Relaxed structures: RhPt3

Films of RhPt3 with (100) faces were cut to different thicknesses. Each has the bulk's composition, and bare surfaces. The in-plane lattice was held at the bulk's, and all atoms relaxed.

RhPt3 (I4/mmm), relaxed in r2SCAN:
{"group": "I4/mmm", "cell": {"a": 3.904, "c": 7.821}, "sites": [["Pt", "2b", 0, 0, 0.5], ["Pt", "4d", 0, 0.5, 0.25], ["Rh", "2a", 0, 0, 0]]}

RhPt3 (I4/mmm), relaxed in PBEsol:
{"group": "I4/mmm", "cell": {"a": 3.882, "c": 7.774}, "sites": [["Pt", "2b", 0, 0, 0.5], ["Pt", "4d", 0, 0.5, 0.25], ["Rh", "2a", 0, 0, 0]]}

The (100) surface of RhPt3 (I4/mmm), 3.9 Å film, relaxed in r2SCAN:
8
Lattice="7.819 0 0 0 3.9041 0 0 0 14.9412" pbc="T T F"
Pt 1.93 0 6.55
Pt 5.889 0 6.55
Pt 0 1.952 6.528
Rh 3.91 1.952 6.597
Rh 0 0 8.344
Pt 3.91 0 8.413
Pt 1.979 1.952 8.391
Pt 5.84 1.952 8.391

The (100) surface of RhPt3 (I4/mmm), 3.9 Å film, relaxed in PBEsol:
8
Lattice="7.7744 0 0 0 3.8822 0 0 0 14.9412" pbc="T T F"
Pt 0 1.941 6.534
Pt 1.928 0 6.553
Pt 5.846 0 6.553
Rh 3.887 1.941 6.601
Rh 0 0 8.34
Pt 3.887 0 8.408
Pt 1.959 1.941 8.388
Pt 5.816 1.941 8.388

The (100) surface of RhPt3 (I4/mmm), 5.8 Å film, relaxed in r2SCAN:
12
Lattice="7.819 0 0 0 3.9041 0 0 0 16.8824" pbc="T T F"
Pt 0 1.952 6.539
Pt 1.948 0 6.563
Pt 5.871 0 6.563
Rh 3.91 1.952 6.581
Rh 0 0 8.441
Pt 3.91 0 8.441
Pt 1.96 1.952 8.441
Pt 5.859 1.952 8.441
Pt 1.948 0 10.319
Pt 5.871 0 10.319
Pt 0 1.952 10.343
Rh 3.91 1.952 10.301

The (100) surface of RhPt3 (I4/mmm), 5.8 Å film, relaxed in PBEsol:
12
Lattice="7.7744 0 0 0 3.8822 0 0 0 16.8824" pbc="T T F"
Pt 1.942 0 6.57
Pt 5.833 0 6.57
Pt 0 1.941 6.551
Rh 3.887 1.941 6.592
Rh 0 0 8.441
Pt 3.887 0 8.441
Pt 1.943 1.941 8.441
Pt 5.831 1.941 8.441
Pt 1.942 0 10.313
Pt 5.833 0 10.313
Pt 0 1.941 10.331
Rh 3.887 1.941 10.291

The (100) surface of RhPt3 (I4/mmm), 7.8 Å film, relaxed in r2SCAN:
16
Lattice="7.819 0 0 0 3.9041 0 0 0 18.8235" pbc="T T F"
Pt 0 1.952 6.517
Pt 1.94 0 6.559
Pt 5.879 0 6.559
Rh 3.91 1.952 6.601
Rh 0 0 8.448
Pt 1.95 1.952 8.446
Pt 5.869 1.952 8.446
Pt 3.91 0 8.452
Pt 1.959 0 10.377
Pt 5.86 0 10.377
Pt 0 1.952 10.372
Rh 3.91 1.952 10.375
Rh 0 0 12.223
Pt 3.91 0 12.306
Pt 1.969 1.952 12.265
Pt 5.85 1.952 12.265

The (100) surface of RhPt3 (I4/mmm), 7.8 Å film, relaxed in PBEsol:
16
Lattice="7.7744 0 0 0 3.8822 0 0 0 18.8235" pbc="T T F"
Pt 0 1.941 6.537
Pt 1.933 0 6.57
Pt 5.841 0 6.57
Rh 3.887 1.941 6.61
Rh 0 0 8.449
Pt 1.94 1.941 8.449
Pt 5.835 1.941 8.449
Pt 3.887 0 8.456
Pt 1.947 0 10.374
Pt 5.827 0 10.374
Pt 0 1.941 10.368
Rh 3.887 1.941 10.374
Rh 0 0 12.213
Pt 3.887 0 12.286
Pt 1.954 1.941 12.253
Pt 5.82 1.941 12.253

The (100) surface of RhPt3 (I4/mmm), 9.7 Å film, relaxed in r2SCAN:
20
Lattice="7.819 0 0 0 3.9041 0 0 0 20.7647" pbc="T T F"
Pt 1.945 0 6.538
Pt 5.874 0 6.538
Pt 0 1.952 6.509
Rh 3.91 1.952 6.576
Rh 0 0 8.427
Pt 3.91 0 8.433
Pt 1.956 1.952 8.433
Pt 5.863 1.952 8.433
Pt 1.958 0 10.382
Pt 5.861 0 10.382
Pt 0 1.952 10.382
Rh 3.91 1.952 10.382
Rh 0 0 12.337
Pt 3.91 0 12.332
Pt 1.956 1.952 12.332
Pt 5.863 1.952 12.332
Pt 1.945 0 14.227
Pt 5.874 0 14.227
Rh 3.91 1.952 14.188
Pt 0 1.952 14.256

The (100) surface of RhPt3 (I4/mmm), 9.7 Å film, relaxed in PBEsol:
20
Lattice="7.7744 0 0 0 3.8822 0 0 0 20.7647" pbc="T T F"
Pt 0 1.941 6.536
Pt 1.938 0 6.558
Pt 5.837 0 6.558
Rh 3.887 1.941 6.593
Rh 0 0 8.436
Pt 3.887 0 8.443
Pt 1.944 1.941 8.443
Pt 5.831 1.941 8.443
Pt 1.946 0 10.382
Pt 5.828 0 10.382
Pt 0 1.941 10.382
Rh 3.887 1.941 10.382
Rh 0 0 12.329
Pt 3.887 0 12.322
Pt 1.944 1.941 12.322
Pt 5.831 1.941 12.322
Pt 1.938 0 14.207
Pt 5.837 0 14.207
Pt 0 1.941 14.229
Rh 3.887 1.941 14.171
